Zr2MnNi3 (P63/mmc)

The starting structure is that of Zr2MoCo3 (P63/mmc), with Mo replaced by Mn, and Co replaced by Ni.

Method
VASP relaxed the atoms and the lattice in PBE, with PBE PAW potentials (Mn_pv, Ni_pv, Zr_sv), a 520 eV cutoff, Gaussian smearing of 0.1 eV and 5×3×3 k-points along the computed cell's own vectors. The spins are collinear and spin–orbit coupling is left out, so no moment has an orbital part. An atom's moment is the part within a sphere round it, so the atoms' moments needn't add up to the cell's. In a test, such moments on V to Ni lay typically 0.2 to 0.4 μB from measured ordered moments. In a test, a search of spin orders like the one below ended with antiparallel spins for three in four known antiferromagnets, and with parallel ones for seven in eight ferromagnets.

Computing times, on virtual CPUs of a shared Intel Xeon server
Method | k-points | Work | Runs | Total CPU time
PBE (VASP) | 5×3×3 | 1 cell of 24 atoms, relaxed | 9 | 5 h
A total includes any relaxation, mostly from another method's geometry, and further runs for band edges, spin states, other properties or references, whose cells and meshes can differ.

The PBE formation energy is against the pure elements, each relaxed by the same method, and has no fitted corrections. In a test on known compounds, such values lay typically 0.05 eV per atom from measured enthalpies, and over 0.18 in one case of ten. It doesn't show whether the crystal is stable against other compounds.

Structure
The crystal is hexagonal (P63/mmc). Its 24-atom cell in JSON:
{"lattice_angstrom": [[-4.9736, 0.0, 0.0], [0.0, 0.0, -8.0432], [0.0, -8.6146, 0.0]], "species": ["Mn", "Mn", "Mn", "Mn", "Ni", "Ni", "Ni", "Ni", "Ni", "Ni", "Ni", "Ni", "Ni", "Ni", "Ni", "Ni", "Zr", "Zr", "Zr", "Zr", "Zr", "Zr", "Zr", "Zr"], "fractional": [[0.0, 0.0, 0.0], [0.0, 0.5, 0.0], [0.5, 0.0, 0.5], [0.5, 0.5, 0.5], [0.0, 0.25, 0.8323], [0.7516, 0.25, 0.5839], [0.2484, 0.25, 0.5839], [0.5, 0.75, 0.6677], [0.7484, 0.75, 0.9161], [0.2516, 0.75, 0.9161], [0.5, 0.25, 0.3323], [0.2516, 0.25, 0.0839], [0.7484, 0.25, 0.0839], [0.0, 0.75, 0.1677], [0.2484, 0.75, 0.4161], [0.7516, 0.75, 0.4161], [0.5, 0.0618, 0.8333], [0.0, 0.9382, 0.6667], [0.0, 0.5618, 0.6667], [0.5, 0.4382, 0.8333], [0.0, 0.0618, 0.3333], [0.5, 0.9382, 0.1667], [0.5, 0.5618, 0.1667], [0.0, 0.4382, 0.3333]]}

Spin moments in μB, in the same order of atoms:
PBE: 2.44 2.44 −2.44 −2.44 0.13 −0.18 −0.18 −0.13 0.18 0.18 −0.13 0.18 0.18 0.13 −0.18 −0.18 −0.09 0.09 0.09 −0.09 0.09 −0.09 −0.09 0.09

Results
Property | Method and value
Net spin moment of the 24-atom cell | PBE gives 0.00 μB
Formation energy | PBE gives −0.349 eV/atom
Volume | PBE gives 14.36 Å³ per atom

In PBE the state given has antiparallel spins that cancel, and no gap or one of under 0.1 eV. Its spins started with sizes of 4 μB on Mn. The cell was doubled to hold this order. The crystal was first relaxed from a start with parallel spins, and two other patterns of signs were then tried at that geometry. The lower lay 10 meV per atom of Mn below the first state, so it was relaxed in its turn and is the one given. The first had parallel spins, with a net moment of 6.63 μB for this cell. An order that wasn't tried may lie lower. The relaxation kept the symmetry of the atoms and their starting spins. Any distortions of under 0.02 Å were then averaged out.